Relaxed structures: BP

In BP, a fraction x of the P atoms was replaced by N. Every composition used one cell of 8 atoms with 4 of these sites, and the atoms and the lattice relaxed.

B2PN (P4/mmm), relaxed in PBE (VASP):
{"group": "P4/mmm", "cell": {"a": 2.86, "c": 4.001}, "sites": [["B", "1a", 0, 0, 0], ["B", "1d", 0.5, 0.5, 0.5], ["N", "1b", 0, 0, 0.5], ["P", "1c", 0.5, 0.5, 0]]}

BN (Fm-3m), relaxed in PBE (VASP):
{"group": "Fm-3m", "cell": {"a": 3.503}, "sites": [["B", "4a", 0, 0, 0], ["N", "4b", 0, 0, 0.5]]}
